Relaxed structures: Hf2ZrS2Se4

In Hf2ZrS2Se4, every Zr atom was replaced by V, Sn or Ta. Each began in the structure of Hf2ZrS2Se4, and the atoms and the lattice relaxed within its symmetry.

Hf2VS2Se4 (P3m1), spin-polarized, unstable to distortion according to a learned potential, relaxed in rVV10:
{"group": "P3m1", "cell": {"a": 3.659, "c": 17.996}, "sites": [["Hf", "1a", 0, 0, 0.3317], ["Hf", "1a", 0, 0, 0.6684], ["S", "1c", "2/3", "1/3", 0.5886], ["S", "1c", "2/3", "1/3", 0.9227], ["Se", "1b", "1/3", "2/3", 0.0749], ["Se", "1b", "1/3", "2/3", 0.4233], ["Se", "1b", "1/3", "2/3", 0.761], ["Se", "1c", "2/3", "1/3", 0.2402], ["V", "1a", 0, 0, 0.9892]]}

Hf2TaS2Se4 (P3m1), relaxed in r2SCAN+D3(BJ):
{"group": "P3m1", "cell": {"a": 3.625, "c": 18.306}, "sites": [["Hf", "1a", 0, 0, 0.3343], ["Hf", "1a", 0, 0, 0.6653], ["S", "1c", "2/3", "1/3", 0.5879], ["S", "1c", "2/3", "1/3", 0.9174], ["Se", "1b", "1/3", "2/3", 0.0796], ["Se", "1b", "1/3", "2/3", 0.4222], ["Se", "1b", "1/3", "2/3", 0.7543], ["Se", "1c", "2/3", "1/3", 0.2463], ["Ta", "1a", 0, 0, 0.9928]]}

Hf2TaS2Se4 (P3m1), relaxed in rVV10:
{"group": "P3m1", "cell": {"a": 3.67, "c": 18.308}, "sites": [["Hf", "1a", 0, 0, 0.3346], ["Hf", "1a", 0, 0, 0.6649], ["S", "1c", "2/3", "1/3", 0.5868], ["S", "1c", "2/3", "1/3", 0.916], ["Se", "1b", "1/3", "2/3", 0.0811], ["Se", "1b", "1/3", "2/3", 0.424], ["Se", "1b", "1/3", "2/3", 0.7557], ["Se", "1c", "2/3", "1/3", 0.2448], ["Ta", "1a", 0, 0, 0.9923]]}

Hf2VS2Se4 (P3m1), held on the lattice of Hf2ZrS2Se4, spin-polarized, relaxed in r2SCAN+D3(BJ):
{"group": "P3m1", "cell": {"a": 3.725, "c": 18.26}, "sites": [["Hf", "1a", 0, 0, 0.3297], ["Hf", "1a", 0, 0, 0.6693], ["S", "1c", "2/3", "1/3", 0.5941], ["S", "1c", "2/3", "1/3", 0.9295], ["Se", "1b", "1/3", "2/3", 0.0718], ["Se", "1b", "1/3", "2/3", 0.4159], ["Se", "1b", "1/3", "2/3", 0.7566], ["Se", "1c", "2/3", "1/3", 0.2436], ["V", "1a", 0, 0, 0.9895]]}

Hf2VS2Se4 (P3m1), held on the lattice of Hf2ZrS2Se4, spin-polarized, relaxed in rVV10:
{"group": "P3m1", "cell": {"a": 3.765, "c": 18.231}, "sites": [["Hf", "1a", 0, 0, 0.3302], ["Hf", "1a", 0, 0, 0.6687], ["S", "1c", "2/3", "1/3", 0.5925], ["S", "1c", "2/3", "1/3", 0.9279], ["Se", "1b", "1/3", "2/3", 0.0727], ["Se", "1b", "1/3", "2/3", 0.4184], ["Se", "1b", "1/3", "2/3", 0.7582], ["Se", "1c", "2/3", "1/3", 0.2421], ["V", "1a", 0, 0, 0.9892]]}
